Relaxed structures: Ni2Cu4Al

The amount of Cd in Ni2Cu4Al was varied, by putting it in place of one Cu atom (site 2 of 4) in cells of 28 and 7 atoms. In each cell the atoms and the lattice relaxed.

Cd substituting for Cu (site 2 of 4) in Ni2Cu4Al (R3m), 6.25% Cd, spin-polarized, relaxed in PBEsol:
{"group": "R3m", "cell": {"a": 5.163, "c": 42.698}, "sites": [["Al", "3a", 0, 0, 0.2816], ["Al", "9b", 0.1669, 0.3338, 0.6159], ["Cd", "3a", 0, 0, 0.7148], ["Cu", "3a", 0, 0, 0.1456], ["Cu", "3a", 0, 0, 0.4299], ["Cu", "3a", 0, 0, 0.9992], ["Cu", "9b", 0.0013, 0.5007, 0.1449], ["Cu", "9b", 0.007, 0.5035, 0.9976], ["Cu", "9b", 0.1667, 0.3334, 0.0481], ["Cu", "9b", 0.1703, 0.3407, 0.7648], ["Ni", "3a", 0, 0, 0.571], ["Ni", "3a", 0, 0, 0.8578], ["Ni", "9b", 0.0016, 0.5008, 0.5707], ["Ni", "9b", 0.1673, 0.3345, 0.1914]]}

Cd substituting for Cu (site 2 of 4) in Ni2Cu4Al (R3m), 6.25% Cd, spin-polarized, relaxed in r2SCAN (doubtful):
{"group": "R3m", "cell": {"a": 5.18, "c": 42.855}, "sites": [["Al", "3a", 0, 0, 0.7184], ["Al", "9b", 0.0005, 0.5002, 0.7174], ["Cd", "3a", 0, 0, 0.2853], ["Cu", "3a", 0, 0, 0.0009], ["Cu", "3a", 0, 0, 0.5702], ["Cu", "3a", 0, 0, 0.8544], ["Cu", "9b", 0.0077, 0.5038, 0.5685], ["Cu", "9b", 0.1667, 0.3333, 0.6187], ["Cu", "9b", 0.1674, 0.3348, 0.1885], ["Cu", "9b", 0.1703, 0.3405, 0.3359], ["Ni", "3a", 0, 0, 0.1421], ["Ni", "3a", 0, 0, 0.4289], ["Ni", "9b", 0.0013, 0.5007, 0.1418], ["Ni", "9b", 0.1675, 0.335, 0.7625]]}

Cd substituting for Cu (site 2 of 4) in Ni2Cu4Al (R3m), 25% Cd, spin-polarized, relaxed in PBEsol:
7
Lattice="-2.6657 0 0 1.3329 -2.3086 0 1.3329 0.7695 14.4603" pbc="T T T"
Cu 0 0 0.281
Al 0 -1.539 2.322
Ni -1.333 -0.77 4.202
Ni 0 0 6.126
Cu 0 -1.539 8.058
Cu 1.333 -0.77 10.021
Cd 0 0 12.371

Cd substituting for Cu (site 2 of 4) in Ni2Cu4Al (R3m), 25% Cd, spin-polarized, relaxed in r2SCAN:
7
Lattice="-2.6788 0 0 1.3394 -2.3199 0 1.3394 0.7733 14.5313" pbc="T T T"
Cu 0 0 0.295
Al 0 -1.547 2.34
Ni -1.339 -0.773 4.221
Ni 0 0 6.149
Cu 0 -1.547 8.095
Cu 1.339 -0.773 10.061
Cd 0 0 12.433
